Relaxed structures: TiS

A uniaxial stress strained TiS along [11-20]. Positive strain is tensile. The atoms and the rest of the lattice relaxed, so that the only stress is the imposed one.

TiS (P63/mmc), -1.5% uniaxial strain along [11-20], relaxed in PBEsol (GPAW):
{"group": "Cmcm", "cell": {"a": 3.16, "b": 5.585, "c": 6.435}, "sites": [["S", "4c", 0, 0.1686, 0.75], ["Ti", "4b", 0, 0.5, 0]]}

TiS (P63/mmc), +1.5% uniaxial strain along [11-20], relaxed in PBEsol (GPAW):
{"group": "Cmcm", "cell": {"a": 3.256, "b": 5.529, "c": 6.394}, "sites": [["S", "4c", 0, 0.1647, 0.75], ["Ti", "4b", 0, 0.5, 0]]}

TiS (P63/mmc), +3% uniaxial strain along [11-20], relaxed in PBEsol (GPAW):
{"group": "Cmcm", "cell": {"a": 3.304, "b": 5.505, "c": 6.371}, "sites": [["S", "4c", 0, 0.1627, 0.75], ["Ti", "4b", 0, 0.5, 0]]}

TiS (P63/mmc), +3% uniaxial strain along [11-20], other dimensions held, relaxed in PBEsol (GPAW):
{"group": "Cmcm", "cell": {"a": 3.304, "b": 5.556, "c": 6.415}, "sites": [["S", "4c", 0, 0.1638, 0.75], ["Ti", "4b", 0, 0.5, 0]]}
